Relaxed structures: Ag3Cu3Sn2

In Ag3Cu3Sn2, every Cu atom was replaced by Co or Au. Each began in the structure of Ag3Cu3Sn2, and the atoms and the lattice relaxed within its symmetry.

Ag3Au3Sn2 (R-3m), held on the lattice of Ag3Cu3Sn2, relaxed in PBE:
{"group": "R-3m", "cell": {"a": 4.595, "c": 22.569}, "sites": [["Ag", "3a", 0, 0, 0], ["Ag", "6c", 0, 0, 0.1267], ["Au", "3b", 0, 0, 0.5], ["Au", "6c", 0, 0, 0.377], ["Sn", "6c", 0, 0, 0.2522]]}
